Relaxed structures: Ir2ZnAl

In Ir2ZnAl, every Zn atom was replaced by Mg, Mn or Cd. Each began in the structure of Ir2ZnAl, and the atoms and the lattice relaxed within its symmetry.

Ir2ZnAl (P4/mmm), relaxed in BLYP (VASP):
{"group": "P4/mmm", "cell": {"a": 3.062, "c": 6.197}, "sites": [["Al", "1d", 0.5, 0.5, 0.5], ["Ir", "2g", 0, 0, 0.2592], ["Zn", "1c", 0.5, 0.5, 0]]}

Ir2ZnAl (P4/mmm), relaxed in vdW-DF3-opt2 (Quantum ESPRESSO):
{"group": "P4/mmm", "cell": {"a": 2.999, "c": 6.025}, "sites": [["Al", "1d", 0.5, 0.5, 0.5], ["Ir", "2g", 0, 0, 0.2551], ["Zn", "1c", 0.5, 0.5, 0]]}

Ir2ZnAl (P4/mmm), relaxed in HSE03 (our DFT code):
{"group": "P4/mmm", "cell": {"a": 2.988, "c": 6.025}, "sites": [["Al", "1d", 0.5, 0.5, 0.5], ["Ir", "2g", 0, 0, 0.2578], ["Zn", "1c", 0.5, 0.5, 0]]}

Ir2MgAl (P4/mmm), relaxed in PBEsol (our DFT code):
{"group": "P4/mmm", "cell": {"a": 3.018, "c": 6.12}, "sites": [["Al", "1d", 0.5, 0.5, 0.5], ["Ir", "2g", 0, 0, 0.2641], ["Mg", "1c", 0.5, 0.5, 0]]}

Ir2MgAl (P4/mmm), relaxed in BLYP (VASP):
{"group": "P4/mmm", "cell": {"a": 3.091, "c": 6.263}, "sites": [["Al", "1d", 0.5, 0.5, 0.5], ["Ir", "2g", 0, 0, 0.2648], ["Mg", "1c", 0.5, 0.5, 0]]}

Ir2MgAl (P4/mmm), relaxed in HSE03 (our DFT code):
{"group": "P4/mmm", "cell": {"a": 3.016, "c": 6.124}, "sites": [["Al", "1d", 0.5, 0.5, 0.5], ["Ir", "2g", 0, 0, 0.2645], ["Mg", "1c", 0.5, 0.5, 0]]}

Ir2MgAl (P4/mmm), relaxed in HSE06 (our DFT code):
{"group": "P4/mmm", "cell": {"a": 3.014, "c": 6.118}, "sites": [["Al", "1d", 0.5, 0.5, 0.5], ["Ir", "2g", 0, 0, 0.2644], ["Mg", "1c", 0.5, 0.5, 0]]}

Ir2MnAl (P4/mmm), spin-polarized, relaxed in r2SCAN (our DFT code):
{"group": "P4/mmm", "cell": {"a": 3.011, "c": 6.074}, "sites": [["Al", "1d", 0.5, 0.5, 0.5], ["Ir", "2g", 0, 0, 0.2579], ["Mn", "1c", 0.5, 0.5, 0]]}

Ir2MnAl (P4/mmm), spin-polarized, relaxed in PBEsol (our DFT code):
{"group": "P4/mmm", "cell": {"a": 3.004, "c": 5.981}, "sites": [["Al", "1d", 0.5, 0.5, 0.5], ["Ir", "2g", 0, 0, 0.2525], ["Mn", "1c", 0.5, 0.5, 0]]}

Ir2MnAl (P4/mmm), spin-polarized, relaxed in BLYP (VASP):
{"group": "P4/mmm", "cell": {"a": 3.077, "c": 6.178}, "sites": [["Al", "1d", 0.5, 0.5, 0.5], ["Ir", "2g", 0, 0, 0.2572], ["Mn", "1c", 0.5, 0.5, 0]]}

Ir2MnAl (P4/mmm), spin-polarized, relaxed in HSE03 (our DFT code):
{"group": "P4/mmm", "cell": {"a": 3.01, "c": 6.129}, "sites": [["Al", "1d", 0.5, 0.5, 0.5], ["Ir", "2g", 0, 0, 0.263], ["Mn", "1c", 0.5, 0.5, 0]]}

Ir2MnAl (P4/mmm), spin-polarized, relaxed in HSE06 (our DFT code):
{"group": "P4/mmm", "cell": {"a": 3.008, "c": 6.126}, "sites": [["Al", "1d", 0.5, 0.5, 0.5], ["Ir", "2g", 0, 0, 0.2631], ["Mn", "1c", 0.5, 0.5, 0]]}

Ir2CdAl (P4/mmm), relaxed in PBEsol (our DFT code):
{"group": "P4/mmm", "cell": {"a": 3.005, "c": 6.552}, "sites": [["Al", "1d", 0.5, 0.5, 0.5], ["Cd", "1c", 0.5, 0.5, 0], ["Ir", "2g", 0, 0, 0.2804]]}

Ir2CdAl (P4/mmm), relaxed in BLYP (VASP):
{"group": "P4/mmm", "cell": {"a": 3.076, "c": 6.878}, "sites": [["Al", "1d", 0.5, 0.5, 0.5], ["Cd", "1c", 0.5, 0.5, 0], ["Ir", "2g", 0, 0, 0.2877]]}

Ir2CdAl (P4/mmm), relaxed in vdW-DF3-opt2 (Quantum ESPRESSO):
{"group": "P4/mmm", "cell": {"a": 3.018, "c": 6.629}, "sites": [["Al", "1d", 0.5, 0.5, 0.5], ["Cd", "1c", 0.5, 0.5, 0], ["Ir", "2g", 0, 0, 0.2821]]}

Ir2CdAl (P4/mmm), relaxed in HSE03 (our DFT code):
{"group": "P4/mmm", "cell": {"a": 3.017, "c": 6.559}, "sites": [["Al", "1d", 0.5, 0.5, 0.5], ["Cd", "1c", 0.5, 0.5, 0], ["Ir", "2g", 0, 0, 0.283]]}

Ir2CdAl (P4/mmm), relaxed in HSE06 (our DFT code):
{"group": "P4/mmm", "cell": {"a": 3.016, "c": 6.548}, "sites": [["Al", "1d", 0.5, 0.5, 0.5], ["Cd", "1c", 0.5, 0.5, 0], ["Ir", "2g", 0, 0, 0.2828]]}

Ir2CdAl (P4/mmm), relaxed in rev-vdW-DF2 (CP2K):
{"group": "P4/mmm", "cell": {"a": 3.02, "c": 6.731}, "sites": [["Al", "1d", 0.5, 0.5, 0.5], ["Cd", "1c", 0.5, 0.5, 0], ["Ir", "2g", 0, 0, 0.2849]]}

Ir2CdAl (P4/mmm), held on the lattice of Ir2ZnAl, relaxed in r2SCAN (our DFT code):
{"group": "P4/mmm", "cell": {"a": 2.991, "c": 6.01}, "sites": [["Al", "1d", 0.5, 0.5, 0.5], ["Cd", "1c", 0.5, 0.5, 0], ["Ir", "2g", 0, 0, 0.2727]]}

Ir2CdAl (P4/mmm), held on the lattice of Ir2ZnAl, relaxed in PBEsol (our DFT code):
{"group": "P4/mmm", "cell": {"a": 2.986, "c": 5.989}, "sites": [["Al", "1d", 0.5, 0.5, 0.5], ["Cd", "1c", 0.5, 0.5, 0], ["Ir", "2g", 0, 0, 0.2718]]}

Ir2CdAl (P4/mmm), held on the lattice of Ir2ZnAl, relaxed in BLYP (VASP):
{"group": "P4/mmm", "cell": {"a": 3.062, "c": 6.198}, "sites": [["Al", "1d", 0.5, 0.5, 0.5], ["Cd", "1c", 0.5, 0.5, 0], ["Ir", "2g", 0, 0, 0.2764]]}

Ir2CdAl (P4/mmm), held on the lattice of Ir2ZnAl, relaxed in HSE03 (our DFT code):
{"group": "P4/mmm", "cell": {"a": 2.988, "c": 6.025}, "sites": [["Al", "1d", 0.5, 0.5, 0.5], ["Cd", "1c", 0.5, 0.5, 0], ["Ir", "2g", 0, 0, 0.2738]]}

Ir2CdAl (P4/mmm), held on the lattice of Ir2ZnAl, relaxed in HSE06 (our DFT code):
{"group": "P4/mmm", "cell": {"a": 2.986, "c": 6.02}, "sites": [["Al", "1d", 0.5, 0.5, 0.5], ["Cd", "1c", 0.5, 0.5, 0], ["Ir", "2g", 0, 0, 0.2738]]}
